Computed properties of BaCuSbF (P4/nmm)

This crystal was derived from BaMnSbF (P4/nmm) by replacing Mn by Cu.

The geometry is from PBE (VASP, 520 eV cutoff) under symmetry constraints.

Computing times, on virtual CPUs of a shared server
Method | k-points | One run
PBE (VASP) | 9×9×4 | 4.1 min on 2 CPUs
rSCAN (VASP) | 9×9×4 | 11 min on 2 CPUs
One run is the wall time to compute the 8-atom cell from scratch, at fixed geometry with those k-points, plus any analysis of its bands, orbitals and charges, which differs between methods.

The density of states is a broadened average over interpolated bands, and can be 20% or more from the value at the Fermi level itself.

Method | Formation energy (eV/atom) | Volume per atom (Å³) | Density of states at E_F (states/eV per atom)
PBE | −1.711 | 23.29 | 0.36

It has no band gap in PBE. The machine-learned potential SevenNet-0 has no result, as it relaxes the parent to another structure.

The crystal is tetragonal (P4/nmm). Its primitive cell in extended XYZ format, in Å:
8
Lattice="4.5004 0 0 0 4.5004 0 0 0 9.1977" pbc="T T T"
F 2.25 2.25 4.599
F 0 0 4.599
Cu 2.25 2.25 0
Cu 0 0 0
Sb 0 2.25 1.351
Sb 2.25 0 7.847
Ba 0 2.25 6.069
Ba 2.25 0 3.129